Relaxed structures: Sc3Zn9Al2

One point defect at a time was put into Sc3Zn9Al2: Al vacancy; Zn-on-Al antisite; Zn vacancy (5-fold site). The perfect cell has 28 atoms. Its lattice was held, and the atoms relaxed.

Sc3Zn9Al2 (C2/m), relaxed in r2SCAN:
{"group": "C2/m", "cell": {"a": 12.77, "b": 9.159, "c": 4.107, "beta": 108.76}, "sites": [["Al", "4h", 0, 0.312, 0.5], ["Sc", "2a", 0, 0, 0], ["Sc", "4i", 0.2057, 0.5, 0.7058], ["Zn", "2b", 0, 0.5, 0], ["Zn", "8j", 0.1416, 0.2797, 0.1417], ["Zn", "8j", 0.1582, 0.1317, 0.6583]]}

Sc3Zn9Al2 (C2/m), relaxed in PBEsol:
{"group": "C2/m", "cell": {"a": 12.691, "b": 9.109, "c": 4.086, "beta": 108.78}, "sites": [["Al", "4h", 0, 0.3132, 0.5], ["Sc", "2a", 0, 0, 0], ["Sc", "4i", 0.2063, 0.5, 0.7063], ["Zn", "2b", 0, 0.5, 0], ["Zn", "8j", 0.1424, 0.2801, 0.1422], ["Zn", "8j", 0.1576, 0.1314, 0.6574]]}

A neutral Al vacancy in Sc3Zn9Al2 (C2/m), 28-atom cell, relaxed in r2SCAN:
27
Lattice="2.0533 4.5795 -6.0459 2.0533 -4.5795 -6.0459 -8.213 0 0" pbc="T T T"
Zn 2.054 -1.19 -10.192
Zn -2.046 1.154 -10.234
Zn 2.045 1.237 -10.14
Sc -0.024 -0.034 -8.564
Sc -4.091 0.026 -8.546
Zn -2.073 -2.026 -7.861
Zn 2.072 -2.014 -7.781
Zn -2.038 2.02 -7.779
Zn 2.043 2.016 -7.7
Zn -4.104 3.301 -7.585
Sc -1.974 -4.496 -6.057
Zn -2.083 0.006 -6.082
Sc 1.974 -4.496 -6.035
Al -4.107 -1.679 -6.046
Al 0 -1.723 -6.046
Zn -6.13 0.006 -6.009
Al 0 1.686 -6.046
Zn -4.109 3.301 -4.507
Zn -2.043 2.016 -4.392
Zn -2.072 -2.014 -4.31
Zn -6.175 2.02 -4.313
Zn -6.14 -2.026 -4.231
Sc -4.122 0.026 -3.546
Sc 0.024 -0.034 -3.528
Zn -2.045 1.237 -1.952
Zn -2.054 -1.19 -1.9
Zn -6.167 1.154 -1.857

A neutral Al vacancy in Sc3Zn9Al2 (C2/m), 28-atom cell, relaxed in PBEsol:
27
Lattice="2.0428 4.5546 -6.0076 2.0428 -4.5546 -6.0076 -8.1712 0 0" pbc="T T T"
Zn -2.035 1.13 -10.173
Zn 2.042 -1.175 -10.145
Zn 2.034 1.238 -10.076
Sc -4.076 0.024 -8.493
Sc -0.021 -0.039 -8.518
Zn -2.071 -2.009 -7.859
Zn 2.067 -1.997 -7.746
Zn -2.026 2.006 -7.748
Zn 2.034 1.999 -7.65
Zn -4.082 3.275 -7.467
Zn -2.092 0.007 -6.058
Sc -1.954 -4.449 -6.018
Sc 1.954 -4.449 -5.997
Al -4.086 -1.677 -6.008
Al 0 -1.696 -6.008
Zn -6.079 0.007 -5.957
Al 0 1.651 -6.008
Zn -4.09 3.275 -4.548
Zn -2.034 1.999 -4.365
Zn -2.067 -1.997 -4.269
Zn -6.145 2.006 -4.267
Zn -6.101 -2.009 -4.156
Sc -4.096 0.024 -3.522
Sc 0.021 -0.039 -3.497
Zn -2.042 -1.175 -1.87
Zn -2.034 1.238 -1.939
Zn -6.137 1.13 -1.842

A neutral Zn-on-Al antisite in Sc3Zn9Al2 (C2/m), 28-atom cell, relaxed in r2SCAN:
28
Lattice="2.0533 4.5795 -6.0459 2.0533 -4.5795 -6.0459 -8.213 0 0" pbc="T T T"
Zn -2.056 -1.225 -10.2
Zn 2.057 -1.206 -10.183
Zn -2.056 1.203 -10.172
Zn 2.057 1.217 -10.164
Sc -4.105 0.01 -8.531
Sc -0.001 -0.003 -8.546
Zn -2.055 -2.012 -7.757
Zn 2.055 -2.02 -7.759
Zn -2.059 2.02 -7.735
Zn 2.058 2.024 -7.733
Sc -2.043 -4.56 -6.044
Sc 2.043 -4.56 -6.048
Al -4.107 -1.723 -6.046
Al 0 -1.718 -6.046
Zn -6.149 0.001 -6.05
Zn -2.064 0.001 -6.042
Zn -4.107 1.679 -6.046
Al 0 1.707 -6.046
Zn -6.154 2.02 -4.357
Zn -2.058 2.024 -4.359
Zn -6.158 -2.012 -4.334
Zn -2.055 -2.02 -4.333
Sc -4.108 0.01 -3.561
Sc 0.001 -0.003 -3.546
Zn -6.157 -1.225 -1.892
Zn -2.057 -1.206 -1.909
Zn -6.157 1.203 -1.92
Zn -2.057 1.217 -1.927

A neutral Zn-on-Al antisite in Sc3Zn9Al2 (C2/m), 28-atom cell, relaxed in PBEsol:
28
Lattice="2.0428 4.5546 -6.0076 2.0428 -4.5546 -6.0076 -8.1712 0 0" pbc="T T T"
Zn -2.045 -1.212 -10.147
Zn 2.046 -1.197 -10.127
Zn -2.045 1.195 -10.11
Zn 2.047 1.208 -10.107
Sc -4.085 0.009 -8.481
Sc 0 -0.003 -8.498
Zn -2.045 -1.996 -7.721
Zn 2.044 -2.005 -7.719
Zn -2.05 2.004 -7.692
Zn 2.049 2.008 -7.691
Sc -2.036 -4.537 -6.006
Sc 2.036 -4.537 -6.009
Al -4.086 -1.707 -6.008
Al 0 -1.695 -6.008
Zn -6.113 0.001 -6.011
Zn -2.059 0.001 -6.005
Zn -4.086 1.66 -6.008
Al 0 1.684 -6.008
Zn -6.126 -1.996 -4.294
Zn -2.044 -2.005 -4.296
Zn -6.121 2.004 -4.323
Zn -2.049 2.008 -4.324
Sc -4.086 0.009 -3.534
Sc 0 -0.003 -3.517
Zn -6.126 -1.212 -1.868
Zn -2.046 -1.197 -1.888
Zn -6.126 1.195 -1.905
Zn -2.047 1.208 -1.908

A neutral Zn vacancy (5-fold site) in Sc3Zn9Al2 (C2/m), 28-atom cell, relaxed in r2SCAN:
27
Lattice="2.0533 4.5795 -6.0459 2.0533 -4.5795 -6.0459 -8.213 0 0" pbc="T T T"
Sc -0.039 -0.014 -12.062
Sc -4.061 0.038 -12.038
Zn -2.041 -1.227 -10.156
Zn 2.038 -1.179 -10.179
Zn -2.043 1.209 -10.149
Zn 2.047 1.239 -10.134
Sc -4.093 -0.032 -8.504
Sc -0.01 0.027 -8.489
Zn -1.978 -2.086 -7.759
Zn 1.976 -2.073 -7.795
Zn -1.957 2.132 -7.798
Zn 1.954 2.138 -7.77
Al 0.005 -1.806 -6.084
Zn 2.014 0.016 -6.085
Al -4.089 1.732 -6.072
Al -0.022 1.895 -6.144
Al -4.105 -1.749 -6.045
Zn -2.014 -0.01 -6.023
Zn -6.18 2.045 -4.394
Zn -6.152 -2.02 -4.346
Zn -2.058 -1.991 -4.223
Zn -2.037 1.974 -4.246
Sc -4.171 0.025 -3.618
Sc 0.059 -0.007 -3.603
Zn -6.163 1.251 -1.956
Zn -6.16 -1.201 -1.918
Zn -2.053 0.879 -1.878

A neutral Zn vacancy (5-fold site) in Sc3Zn9Al2 (C2/m), 28-atom cell, relaxed in PBEsol:
27
Lattice="2.0428 4.5546 -6.0076 2.0428 -4.5546 -6.0076 -8.1712 0 0" pbc="T T T"
Sc -0.063 -0.003 -11.968
Sc -4.016 0.044 -11.95
Zn -2.03 -1.22 -10.094
Zn 2.022 -1.163 -10.113
Zn -2.03 1.198 -10.094
Zn 2.033 1.231 -10.074
Sc -4.069 -0.038 -8.45
Sc -0.013 0.026 -8.427
Zn 1.933 -2.089 -7.763
Zn -1.929 2.156 -7.782
Zn -1.937 -2.106 -7.735
Zn 1.926 2.157 -7.743
Al -0.004 -1.815 -6.057
Zn 1.999 0.018 -6.072
Al -0.033 1.914 -6.117
Al -4.067 -1.732 -6.006
Zn -1.99 -0.009 -5.985
Al -4.054 1.73 -6.046
Zn -6.152 2.041 -4.379
Zn -6.121 -2.006 -4.316
Zn -2.025 1.953 -4.162
Zn -2.051 -1.938 -4.081
Sc -4.177 0.042 -3.622
Sc 0.084 0.005 -3.596
Zn -6.129 -1.18 -1.911
Zn -6.133 1.259 -1.949
Zn -2.045 0.724 -1.841
